Computed properties of CuCo2Ni (P4/mmm)

CuCo2Ni was built from FeCo2Ni (P4/mmm; itself made from FePt2Ni by substitution) by replacing Fe by Cu.

How was it computed?
We optimised the atoms and lattice with plane-wave PBEsol in VASP, keeping the symmetry. We then ran LAK (VASP) on the result. For comparison we relaxed it with the machine-learned potential MACE-MPA-0.

Computing times, on virtual CPUs of a shared Intel Xeon server
Method | k-points | One run
PBEsol (VASP) | 12×12×12 | 3.5 min on 1 CPU
LAK (VASP) | 12×12×12 | 14 min on 2 CPUs
MACE-MPA-0 | n/a | under 1 s on 1 CPU
One run is the wall time to compute the 4-atom cell from scratch, at fixed geometry with those k-points, plus any analysis of its bands, orbitals and charges, which differs between methods.

The Fermi velocity is from interpolated bands, which at times puts it 10 to 20% too low. The density of states is a broadened average over interpolated bands, and can be 20% or more from the value at the Fermi level itself. Bulk CuCo2Ni was computed with parallel spins. At its relaxed geometry under PBEsol, the lower of two antiparallel starts ends about 35 meV per magnetic atom higher, and no other order was tried.

Where are the atoms?
{"space_group": "P4/mmm (No. 123)", "abc_angstrom": [3.439, 3.439, 3.6], "angles": [90, 90, 90], "sites": [["Cu", "1a", 0, 0, 0], ["Co", "2e", 0, 0.5, 0.5], ["Ni", "1c", 0.5, 0.5, 0]]}

What is known of its stability?
At 0 K, MACE-MPA-0 finds no imaginary vibration in a supercell of 32 atoms. In PBEsol it is unstable against its elements.

What does the calculation predict?
Property | PBEsol | MACE-MPA-0 | LAK
Formation energy (eV/atom) | 0.121 | 0.108 | n/a
Spin moment per atom (μB) | 0.97 | n/a | 1.12
Volume per atom (Å³) | 10.64 | 11.23 | n/a
Bulk modulus (GPa) | n/a | 189 | n/a
Density of states at E_F (states/eV per atom) | 1.31 | n/a | 0.79
Mean Fermi velocity (10⁵ m/s) | 2.5 | n/a | 3.1

It has no band gap in PBEsol, and the states at the Fermi level are mainly Co d and Ni d.